Ca2HgNBi (P4/mmm)

Ca2HgNBi was modelled from Ca2ZnNSb (P4/mmm) by replacing Zn by Hg, then replacing Sb by Bi.

We optimised the atoms and lattice with plane-wave PBEsol in our DFT code, keeping the symmetry. For comparison we relaxed it with the hybrid HSE06 (our DFT code) and the machine-learned potential PET-OMAD-S.

Computing times, on virtual CPUs of a shared Intel Xeon server
Method | k-points | One run
PBEsol (our DFT code) | 7×7×8 | 31 s on 1 CPU
r2SCAN (our DFT code) | 7×7×8 | 31 s on 1 CPU
TM (VASP) | 7×7×8 | not given
HSE06 (our DFT code) | 6×6×7 | 73 s on 2 CPUs
PET-OMAD-S | n/a | under 1 s on 1 CPU
One run is the wall time to compute the 5-atom cell from scratch, at fixed geometry with those k-points, plus any analysis of its bands, orbitals and charges, which differs between methods.

A machine-learned potential finds that this structure, once disturbed, distorts and gains at least 9 meV per atom. HSE06 tends to make a metal's bands too wide and its moments too large, so a GGA is often nearer to measurement. The density of states is a broadened average over interpolated bands, and can be 20% or more from the value at the Fermi level itself.

The crystal is tetragonal (P4/mmm). Its primitive cell in POSCAR format:
Ca2HgNBi
1.0
4.8524 0 0
0 4.8524 0
0 0 4.6116
N Ca Hg Bi
1 2 1 1
Direct
0 0 0.5
0 0.5 0.5
0.5 0 0.5
0 0 0
0.5 0.5 0

At 0 K, PBEsol finds no imaginary vibration at the zone centre, though PET-OMAD-S finds it unstable, with imaginary vibration in a supercell of 40 atoms (down to 73i cm⁻¹).

Property | Method and value
Formation energy (eV/atom) | PBEsol gives −0.617, HSE06 gives −0.546, PET-OMAD-S gives −0.628
Volume per atom (Å³) | PBEsol gives 21.72, HSE06 gives 22.36, PET-OMAD-S gives 21.62
Bulk modulus (GPa) | PBEsol gives 64, HSE06 gives 62, PET-OMAD-S gives 61
Density of states at E_F (states/eV per atom) | PBEsol gives 0.30, HSE06 gives 0.20
Shear modulus (GPa) | PBEsol gives 34, HSE06 gives 32, PET-OMAD-S gives 28

It has no band gap in PBEsol, and the states at the Fermi level are mainly Bi p and N p. It has none in HSE06 either. Local-orbital PBEsol in the program SIESTA disagrees on the formation energy, giving −0.801 eV/atom.